Relaxed structures: HfTiO4

Films of HfTiO4 with (010) faces were cut to different thicknesses. Each has the bulk's composition, and bare surfaces. Indices refer to the conventional cell of the ordered crystal (P21212). The in-plane lattice was held at the bulk's, and all atoms relaxed.

HfTiO4 (P21212), relaxed in PBEsol (GPAW):
{"group": "P2_12_12", "cell": {"a": 4.705, "b": 5.08, "c": 5.627}, "sites": [["Hf", "2a", 0, 0, 0.583], ["O", "4c", 0.2197, 0.6598, 0.6478], ["O", "4c", 0.2349, 0.1757, 0.8748], ["Ti", "2b", 0, 0.5, 0.9265]]}

The (010) surface of HfTiO4 (P21212), 5.1 Å film, relaxed in PBEsol (GPAW):
12
Lattice="5.6275 0 0 0 4.7055 0 0 0 17.303" pbc="T T F"
O 3.914 1.059 6.603
O 0.988 1.446 6.616
Hf 2.329 0.224 7.445
Ti 5.159 2.032 7.491
O 3.47 3.265 8.028
O 0.601 3.738 8.087
O 5.026 1.385 9.216
O 2.157 0.912 9.275
Ti 0.468 4.385 9.812
Hf 3.298 2.577 9.858
O 1.713 3.412 10.7
O 4.639 3.799 10.687

The (010) surface of HfTiO4 (P21212), 7.6 Å film, relaxed in PBEsol (GPAW):
18
Lattice="5.6275 0 0 0 4.7055 0 0 0 19.8341" pbc="T T F"
O 3.793 1.113 6.586
O 0.887 1.391 6.577
Hf 2.237 0.104 7.39
Ti 5.073 2.081 7.417
O 3.535 3.319 8.089
O 0.64 3.705 8.231
O 2.038 1.009 9.118
O 4.924 1.253 9.095
Ti 0.47 0 9.917
Hf 3.302 2.353 9.917
O 4.924 3.452 10.739
O 2.038 3.696 10.716
O 0.64 1.001 11.603
O 3.535 1.386 11.745
Ti 5.073 2.625 12.417
Hf 2.237 4.601 12.444
O 3.793 3.593 13.248
O 0.887 3.314 13.257

The (010) surface of HfTiO4 (P21212), 10.1 Å film, relaxed in PBEsol (GPAW):
24
Lattice="5.6275 0 0 0 4.7055 0 0 0 22.3652" pbc="T T F"
O 3.846 1.116 6.532
O 0.935 1.393 6.565
Hf 2.307 0.172 7.394
Ti 5.108 2.048 7.414
O 3.6 3.338 8.039
O 0.706 3.691 8.223
O 2.094 1.027 9.132
O 4.954 1.247 9.078
Hf 3.32 2.471 9.88
Ti 0.468 4.562 9.86
O 4.925 3.475 10.78
O 1.99 3.693 10.766
O 0.703 1.123 11.585
O 3.637 1.341 11.599
Hf 2.308 0.118 12.485
Ti 5.159 2.209 12.505
O 3.533 3.38 13.233
O 0.674 3.6 13.287
O 4.921 1.339 14.142
O 2.028 0.985 14.326
Hf 3.321 2.524 14.971
Ti 0.519 4.401 14.951
O 1.782 3.469 15.833
O 4.693 3.746 15.8
